Relaxed structures: Ta4NbW11Ge4Si28

A second Nb atom was put on W sites at different distances from the first, in Nb-doped TaW3GeSi7. All runs used one cell of 48 atoms, in which the atoms and the lattice relaxed.

Ta4NbW11Ge4Si28 (I4mm), relaxed in r2SCAN:
{"group": "I4mm", "cell": {"a": 9.171, "c": 15.914}, "sites": [["Ge", "8c", 0.2499, 0.2499, 0.4171], ["Nb", "2a", 0, 0, 0.2503], ["Si", "2a", 0, 0, 0.082], ["Si", "2a", 0, 0, 0.4192], ["Si", "2a", 0, 0, 0.5823], ["Si", "2a", 0, 0, 0.919], ["Si", "4b", 0, 0.5, 0.0826], ["Si", "4b", 0, 0.5, 0.4186], ["Si", "8c", 0.2499, 0.2499, 0.0835], ["Si", "8d", 0, 0.2503, 0.8318], ["Si", "8d", 0, 0.2503, 0.6662], ["Si", "8d", 0, 0.2515, 0.166], ["Si", "8d", 0, 0.2518, 0.332], ["Ta", "8c", 0.2496, 0.2496, 0.7489], ["W", "2a", 0, 0, 0.7503], ["W", "4b", 0, 0.5, 0.2503], ["W", "8d", 0, 0.2505, 0.5018], ["W", "8d", 0, 0.2505, 0.0011]]}

Ta4NbW11Ge4Si28 (I4mm), relaxed in PBEsol:
{"group": "I4mm", "cell": {"a": 9.14, "c": 15.927}, "sites": [["Ge", "8c", 0.2499, 0.2499, 0.417], ["Nb", "2a", 0, 0, 0.2503], ["Si", "2a", 0, 0, 0.0823], ["Si", "2a", 0, 0, 0.4188], ["Si", "2a", 0, 0, 0.5825], ["Si", "2a", 0, 0, 0.9187], ["Si", "4b", 0, 0.5, 0.0828], ["Si", "4b", 0, 0.5, 0.4184], ["Si", "8c", 0.2499, 0.2499, 0.0836], ["Si", "8d", 0, 0.2503, 0.832], ["Si", "8d", 0, 0.2503, 0.6661], ["Si", "8d", 0, 0.2512, 0.166], ["Si", "8d", 0, 0.2515, 0.3321], ["Ta", "8c", 0.2496, 0.2496, 0.7489], ["W", "2a", 0, 0, 0.7503], ["W", "4b", 0, 0.5, 0.2503], ["W", "8d", 0, 0.2504, 0.5018], ["W", "8d", 0, 0.2505, 0.0011]]}

Ta2NbW5Ge2Si14 (Amm2), close pair, relaxed in r2SCAN:
{"group": "Amm2", "cell": {"a": 4.591, "b": 9.181, "c": 15.963}, "sites": [["Ge", "4d", 0, 0.2497, 0.5827], ["Nb", "2b", 0.5, 0, 0.7497], ["Si", "2a", 0, 0, 0.1678], ["Si", "2a", 0, 0, 0.3341], ["Si", "2a", 0, 0, 0.6673], ["Si", "2a", 0, 0, 0.8346], ["Si", "2b", 0.5, 0, 0.0811], ["Si", "2b", 0.5, 0, 0.4177], ["Si", "2b", 0.5, 0, 0.5808], ["Si", "2b", 0.5, 0, 0.918], ["Si", "4d", 0, 0.2498, 0.9167], ["Si", "4e", 0.5, 0.2484, 0.1676], ["Si", "4e", 0.5, 0.2488, 0.3343], ["Ta", "4d", 0, 0.2495, 0.2511], ["W", "2a", 0, 0, 0.4978], ["W", "2a", 0, 0, 0.9993], ["W", "2b", 0.5, 0, 0.2497], ["W", "4e", 0.5, 0.25, 0.4986]]}

Ta2NbW5Ge2Si14 (Amm2), close pair, relaxed in PBEsol:
{"group": "Amm2", "cell": {"a": 4.574, "b": 9.148, "c": 15.974}, "sites": [["Ge", "4d", 0, 0.2497, 0.5828], ["Nb", "2b", 0.5, 0, 0.7497], ["Si", "2a", 0, 0, 0.1676], ["Si", "2a", 0, 0, 0.3342], ["Si", "2a", 0, 0, 0.6673], ["Si", "2a", 0, 0, 0.8346], ["Si", "2b", 0.5, 0, 0.0813], ["Si", "2b", 0.5, 0, 0.4175], ["Si", "2b", 0.5, 0, 0.5812], ["Si", "2b", 0.5, 0, 0.9177], ["Si", "4d", 0, 0.2498, 0.9166], ["Si", "4e", 0.5, 0.2487, 0.1675], ["Si", "4e", 0.5, 0.249, 0.3344], ["Ta", "4d", 0, 0.2495, 0.2511], ["W", "2a", 0, 0, 0.4979], ["W", "2a", 0, 0, 0.9993], ["W", "2b", 0.5, 0, 0.2497], ["W", "4e", 0.5, 0.25, 0.4986]]}

Ta2NbW5Ge2Si14 (P4mm), far pair, relaxed in r2SCAN:
{"group": "P4mm", "cell": {"a": 6.492, "c": 7.982}, "sites": [["Ge", "2c", 0, 0.5, 0.3346], ["Nb", "1a", 0, 0, 0.0006], ["Si", "1a", 0, 0, 0.339], ["Si", "1a", 0, 0, 0.6634], ["Si", "1b", 0.5, 0.5, 0.3373], ["Si", "1b", 0.5, 0.5, 0.6652], ["Si", "2c", 0, 0.5, 0.6666], ["Si", "4d", 0.2517, 0.2517, 0.8313], ["Si", "4d", 0.252, 0.252, 0.1648], ["Ta", "2c", 0, 0.5, 0.9978], ["W", "1b", 0.5, 0.5, 0.0005], ["W", "4d", 0.2509, 0.2509, 0.5029]]}

Ta2NbW5Ge2Si14 (P4mm), far pair, relaxed in PBEsol:
{"group": "P4mm", "cell": {"a": 6.469, "c": 7.988}, "sites": [["Ge", "2c", 0, 0.5, 0.3343], ["Nb", "1a", 0, 0, 0.0006], ["Si", "1a", 0, 0, 0.3383], ["Si", "1a", 0, 0, 0.6639], ["Si", "1b", 0.5, 0.5, 0.3369], ["Si", "1b", 0.5, 0.5, 0.6655], ["Si", "2c", 0, 0.5, 0.6668], ["Si", "4d", 0.2514, 0.2514, 0.8312], ["Si", "4d", 0.2517, 0.2517, 0.1651], ["Ta", "2c", 0, 0.5, 0.9978], ["W", "1b", 0.5, 0.5, 0.0005], ["W", "4d", 0.2508, 0.2508, 0.5028]]}
